Y2Sc2CSb2 (I4/mmm)

The starting structure is a calculated one from the Alexandria database (agm004541617).

r2SCAN: meta-GGA DFT (our DFT code), gave the structure
HSE06: hybrid DFT (our DFT code), at the r2SCAN geometry
PBEsol: plane-wave DFT (our DFT code), relaxed for itself

Computing times, on virtual CPUs of a shared AMD EPYC server
Method | k-points | One run
r2SCAN (our DFT code) | 8×8×8 | 46 s on 1 CPU
r2SCAN (VASP) | 8×8×8 | not given
PBEsol (our DFT code) | 8×8×8 | 29 s on 1 CPU
MS1 (VASP) | 8×8×8 | not given
r2SCAN+rVV10+SOC (our DFT code) | 8×8×8 | 71 s on 2 CPUs
HSE06 (our DFT code) | 8×8×8 | 62 s on 8 CPUs
HSEsol (our DFT code) | 8×8×8 | 76 s on 8 CPUs
One run is the wall time to compute the 7-atom cell from scratch, at fixed geometry with those k-points, plus any analysis of its bands, orbitals and charges, which differs between methods.

The formation energy's elemental references include diamond-cubic C. HSE06 tends to make a metal's bands too wide and its moments too large, so a GGA is often nearer to measurement. The density of states is a broadened average over interpolated bands, and can be 20% or more from the value at the Fermi level itself.

The crystal is tetragonal (I4/mmm). Its primitive cell in JSON:
{"lattice_angstrom": [[0.0, -4.4906, 0.0], [-4.4906, 0.0, 0.0], [2.2453, -2.2453, -7.8433]], "species": ["C", "Sc", "Sc", "Y", "Y", "Sb", "Sb"], "fractional": [[0.0, 0.0, 0.0], [0.5, 0.0, 0.0], [0.0, 0.5, 0.0], [0.1606, 0.8394, 0.6789], [0.8394, 0.1606, 0.3211], [0.362, 0.638, 0.2761], [0.638, 0.362, 0.7239]]}

Property | Method and value
Formation energy (eV/atom) | r2SCAN gives −1.132, PBEsol gives −1.011
Volume per atom (Å³) | r2SCAN gives 22.60, PBEsol gives 21.83
Bulk modulus (GPa) | PBEsol gives 87
Density of states at E_F (states/eV per atom) | r2SCAN gives 0.90, HSE06 gives 0.78, PBEsol gives 0.91
Shear modulus (GPa) | PBEsol gives 48
Debye temperature from elasticity (K) | PBEsol gives 345

It has no band gap in r2SCAN, and the states at the Fermi level are mainly Y d and Sc d. It has none in HSE06 or HSEsol either.

At 0 K, PBEsol finds no imaginary vibration at the zone centre.